Computed properties of La3GaO (C2/m)

The starting structure is a calculated one from the Alexandria database (agm003129962).

Method
We optimised the atoms and lattice with plane-wave r2SCAN in our DFT code, keeping the symmetry. We then ran the hybrid HSE06 (our DFT code) on the result. For comparison we relaxed it with PBEsol (our DFT code).

Computing times, on virtual CPUs of a shared AMD EPYC server
Method | k-points | One run
r2SCAN (our DFT code) | 7×7×3 | 2.1 min on 1 CPU
r2SCAN (VASP) | 7×7×3 | not given
PBEsol (our DFT code) | 7×7×3 | 76 s on 1 CPU
r2SCAN+D3(BJ)-ATM (our DFT code) | 7×7×3 | 96 s on 1 CPU
HSE06 (our DFT code) | 7×7×3 | 73 s on 8 CPUs
HISS (our DFT code) | 7×7×3 | 74 s on 8 CPUs
One run is the wall time to compute the 10-atom cell from scratch, at fixed geometry with those k-points, plus any analysis of its bands, orbitals and charges, which differs between methods.

HSE06 tends to make a metal's bands too wide and its moments too large, so a GGA is often nearer to measurement. The density of states is a broadened average over interpolated bands, and can be 20% or more from the value at the Fermi level itself.

Structure
The crystal is monoclinic (C2/m). Its primitive cell in JSON:
{"lattice_angstrom": [[6.8935, -2.2099, -0.046], [6.8935, 2.2099, -0.046], [-1.4343, 0.0, 9.5751]], "species": ["O", "O", "Ga", "Ga", "La", "La", "La", "La", "La", "La"], "fractional": [[0.2076, 0.2076, 0.9022], [0.7924, 0.7924, 0.0978], [0.4017, 0.4017, 0.4294], [0.5983, 0.5983, 0.5706], [0.0371, 0.0371, 0.3337], [0.9629, 0.9629, 0.6663], [0.249, 0.249, 0.6685], [0.751, 0.751, 0.3315], [0.3554, 0.3554, 0.0606], [0.6446, 0.6446, 0.9394]]}

Properties
Formation energy (eV/atom): r2SCAN gives −1.463, PBEsol gives −1.327
Volume per atom (Å³): r2SCAN gives 29.14, PBEsol gives 27.45
Bulk modulus (GPa): PBEsol gives 34
Density of states at E_F (states/eV per atom): r2SCAN gives 0.79, HSE06 gives 0.62, PBEsol gives 0.89
Shear modulus (GPa): PBEsol gives 18
Debye temperature from elasticity (K): PBEsol gives 190

It has no band gap in r2SCAN, and the states at the Fermi level are mainly La d. It has none in HSE06 or HISS either.

Stability
At 0 K, PBEsol finds no imaginary vibration at the zone centre.